Computed properties of Zn3Al2Te6 (R3)

The starting structure is a calculated one, made by putting other elements into a structure from the Materials Project or the Crystallography Open Database and relaxing it with the learned potential PET-OMat.

Method
Structure relaxed by r2SCAN in our DFT code. Also run on that structure: the hybrid HSE06 (VASP). Relaxed separately: PBEsol (our DFT code).

Computing times, on virtual CPUs of a shared AMD EPYC server
Method | k-points | One run
r2SCAN (our DFT code) | 4×4×4 | 68 s on 1 CPU
PBEsol (our DFT code) | 4×4×4 | 40 s on 1 CPU
r2SCAN+D4 (our DFT code) | 4×4×4 | 48 s on 1 CPU
mTASK (VASP) | 4×4×4 | not given
HISS (our DFT code) | 2×2×2 | 61 s on 1 CPU
HSE06 (VASP) | 2×2×2 | not given
One run is the wall time to compute the 11-atom cell from scratch, at fixed geometry with those k-points, plus any analysis of its bands, orbitals and charges, which differs between methods.

Spin-orbit coupling is left out of the properties listed below, though the crystal holds Te.

Properties
Property | Method and value
Band gap (eV) | r2SCAN gives 2.08, HSE06 gives 2.45, PBEsol gives 1.62
Formation energy (eV/atom) | r2SCAN gives −0.557, PBEsol gives −0.389
Volume per atom (Å³) | r2SCAN gives 30.40, PBEsol gives 29.38
Mean static permittivity | r2SCAN gives 9.9, PBEsol gives 11.1
Bulk modulus (GPa) | PBEsol gives 36
Harmonic-mean electron mass (m_e) | r2SCAN gives 0.172, PBEsol gives 0.177

In r2SCAN the gap is nearly direct; the valence edge is mainly Te p; the conduction edge is mainly Zn s and Te s.

Stability
At 0 K, r2SCAN finds no imaginary vibration at the zone centre.

Structure
data_Zn3Al2Te6
_symmetry_space_group_name_H-M 'R3'
_symmetry_Int_Tables_number 146
_cell_length_a 7.426
_cell_length_b 7.426
_cell_length_c 21.007
_cell_angle_alpha 90
_cell_angle_beta 90
_cell_angle_gamma 120
loop_
_atom_site_label
_atom_site_fract_x
_atom_site_fract_y
_atom_site_fract_z
Al1 0 0 0.1642
Al2 0 0 0.5002
Zn1 0.0062 0.3161 0.0002
Te1 0 0 0.2909
Te2 0 0 0.627
Te3 0 0 0.9478
Te4 0.3416 0.0069 0.1264

Al has 4 Te at 2.63 to 2.66 Å; Zn has 4 Te at 2.57 to 2.72 Å.